Monoclinic MnFe2Pd3 from first principles

MnFe2Pd3 was built from MnFe2Ni3 (P2/m; itself made from NiFe by substitution) by replacing Ni by Pd.

GPAW relaxed the cell in PBE, with GPAW's PBE PAW data sets, plane waves to 650 eV, Gaussian smearing of 0.1 eV. That geometry also served for r2SCAN (VASP) and all-electron LDA (FLEUR). A copy was also relaxed with the machine-learned potential PET-OMat-S.

Computing times, on virtual CPUs of a shared server
Method | k-points | One run
PBE (GPAW) | 9×15×6 | 4.8 min on 8 CPUs
LDA (FLEUR) | 9×15×6 | not given
r2SCAN (VASP) | 9×15×6 | not given
PET-OMat-S | n/a | under 1 s on 1 CPU
One run is the wall time to compute the 6-atom cell from scratch, at fixed geometry with those k-points, plus any analysis of its bands, orbitals and charges, which differs between methods.

The density of states is a broadened average over interpolated bands, and can be 20% or more from the value at the Fermi level itself. The formation energy's elemental references include antiferromagnetic fcc Mn. The spins were started parallel, and another order may lie lower.

{"space_group": "P2/m (No. 10)", "abc_angstrom": [4.62, 2.786, 6.654], "angles": [90, 92.99, 90], "sites": [["Mn", "1d", 0.5, 0, 0], ["Fe", "2m", 0.1469, 0, 0.3439], ["Pd", "1b", 0, 0.5, 0], ["Pd", "2n", 0.6527, 0.5, 0.3315]]}

Formation energy (eV/atom): PBE gives −0.078, PET-OMat-S gives −0.101
Spin moment per atom (μB): PBE gives 1.79, r2SCAN gives 1.90, LDA gives 1.76
Volume per atom (Å³): PBE gives 14.25, PET-OMat-S gives 14.20
Bulk modulus (GPa): PET-OMat-S gives 133
Density of states at E_F (states/eV per atom): PBE gives 0.61, r2SCAN gives 0.53, LDA gives 0.70

It has no band gap in PBE, and the states at the Fermi level are mainly Fe d and Pd d. Local-orbital PBE in the program CP2K has no result, as it didn't converge within the allowed steps.

At 0 K, PET-OMat-S finds no imaginary vibration in a supercell of 24 atoms.